NiAgSe3 (C2/m)

The starting structure is a calculated one from the Alexandria database (agm005887636).

We optimised the atoms and lattice with plane-wave r2SCAN in our DFT code, keeping the symmetry. We then ran the hybrid HSE06 (our DFT code) on the result. For comparison we relaxed it with PBEsol (our DFT code) and the machine-learned potential MACE-MPA-0.

Computing times, on virtual CPUs of a shared Intel Xeon server
Method | k-points | One run
r2SCAN (our DFT code) | 7×7×7 | 3.4 min on 2 CPUs
r2SCAN (VASP) | 7×7×7 | not given
PBEsol (our DFT code) | 7×7×7 | 4.4 min on 1 CPU
r2SCAN (our DFT code, second run) | 7×7×7 | 1.9 min on 2 CPUs
HSE06 (our DFT code) | 7×7×7 | 1.8 min on 16 CPUs
MACE-MPA-0 | n/a | under 1 s on 1 CPU
PBEsol+DMFT (w2dynamics) | 6×6×6 | not given
One run is the wall time to compute the 10-atom cell from scratch, at fixed geometry with those k-points, plus any analysis of its bands, orbitals and charges, which differs between methods. DMFT's k-points and times are for primitive cells, which can have fewer atoms, and one run covers its bands and all the iterations of its loop.

The properties listed below are for a state with no moment on Ni. HSE06 tends to make a metal's bands too wide and its moments too large, so a GGA is often nearer to measurement. The density of states is a broadened average over interpolated bands, and can be 20% or more from the value at the Fermi level itself.

{"space_group": "C2/m (No. 12)", "abc_angstrom": [6.707, 11.69, 5.84], "angles": [90, 118.95, 90], "sites": [["Ni", "4g", 0, 0.3332, 0], ["Se", "4i", 0.4901, 0, 0.2285], ["Se", "8j", 0.4106, 0.3039, 0.25], ["Ag", "4i", 0.1214, 0, 0.2903]]}

At 0 K, PBEsol finds no imaginary vibration at the zone centre.

Property | Method and value
Formation energy (eV/atom) | r2SCAN gives −0.177, PBEsol gives −0.170, MACE-MPA-0 gives −0.154
Volume per atom (Å³) | r2SCAN gives 20.03, PBEsol gives 19.31, MACE-MPA-0 gives 20.49
Bulk modulus (GPa) | PBEsol gives 90, MACE-MPA-0 gives 71
Density of states at E_F (states/eV per atom) | r2SCAN gives 0.37, HSE06 gives 0.27, PBEsol gives 0.42
Shear modulus (GPa) | PBEsol gives 22, MACE-MPA-0 gives 15
Debye temperature from elasticity (K) | PBEsol gives 223, MACE-MPA-0 gives 189
Highest phonon at Γ (cm⁻¹) | PBEsol gives 250, MACE-MPA-0 gives 204

It has no band gap in r2SCAN, and the states at the Fermi level are mainly Se p and Ni d. It has none in HSE06 either. Dynamical mean-field theory (PBEsol+DMFT in w2dynamics; U = 8.5 eV and J = 0.93 eV on Ni d; a static U of 3 eV on Se p) describes the paramagnet at 600 K. Such results depend on U and J, and some true Mott insulators stay metals. The paramagnet is a Fermi liquid. It has a mass enhancement of 1.2 and no large unscreened d moment.